Computed properties of Ca2Al2In (Immm)

Ca2Al2In was modelled from Ca2Zn2In (Immm) by replacing Zn by Al.

The DFT code relaxed the cell in r2SCAN, with the DFT code's soft PAW datasets, plane waves to 500 eV, Gaussian smearing of 0.1 eV. A copy was also relaxed with the hybrid HSE06.

Computing times, on virtual CPUs of a shared Intel Xeon server
Method | k-points | One run
r2SCAN | 11×11×11 | 3 min on 1 CPU
r2SCAN+SOC | 11×11×11 | 2.8 min on 2 CPUs
HSEsol | 9×9×9 | 69 s on 8 CPUs
HSE06 | 9×9×9 | 61 s on 8 CPUs
One run is the wall time to compute the 5-atom cell from scratch, at fixed geometry with those k-points, plus any analysis of its bands, orbitals and charges, which differs between methods.

The plasma energy is the unscreened one, from the bands' slopes on the Fermi surface, which was sampled on a fine grid of its own, and not on the k-mesh. It is not the plasmon's energy, which is shifted by transitions between bands. Among metals that have been measured, Drude fits to optical data mostly come within 10% of such values for simple and noble metals. They are up to about 40% lower for transition metals and their compounds, and lower still for strongly correlated ones. The mean over directions is a root mean square. The resistivity is only the part that phonons cause in a perfect, ordered crystal, by the Boltzmann equation with harmonic phonons and no thermal expansion. In tests, half of 74 compounds measured 1.1 to 2 times r2SCAN's value, or 1.2 to 2.1 times PBEsol's, in part from their defects. A quarter measured more, carbides often several times as much, and a few about a third less than was computed. The mean over directions is the inverse of the mean conductivity, and is near a polycrystal's value. HSE06 tends to make a metal's bands too wide and its moments too large, so a GGA is often nearer to measurement.

The crystal is orthorhombic (Immm). Its primitive cell in POSCAR format:
Ca2Al2In
1.0
-2.2386 2.9602 4.8873
2.2386 -2.9602 4.8873
2.2386 2.9602 -4.8873
Ca Al In
2 2 1
Direct
0.2931 0.2931 0
0.7069 0.7069 0
0.2778 0 0.2778
0.7222 0 0.7222
0 0.5 0.5

Property | Method and value
Formation energy (eV/atom) | r2SCAN gives −0.316, HSE06 gives −0.269
Volume per atom (Å³) | r2SCAN gives 25.91, HSE06 gives 26.22
Resistivity from phonons at 300 K (mean over directions), in μΩ cm | r2SCAN gives 28.1
Drude plasma energy (mean over directions), in eV | r2SCAN gives 4.87

It has no band gap in r2SCAN. It has none in HSEsol or HSE06 either.

At 0 K, r2SCAN finds no imaginary vibration in a supercell of 320 atoms.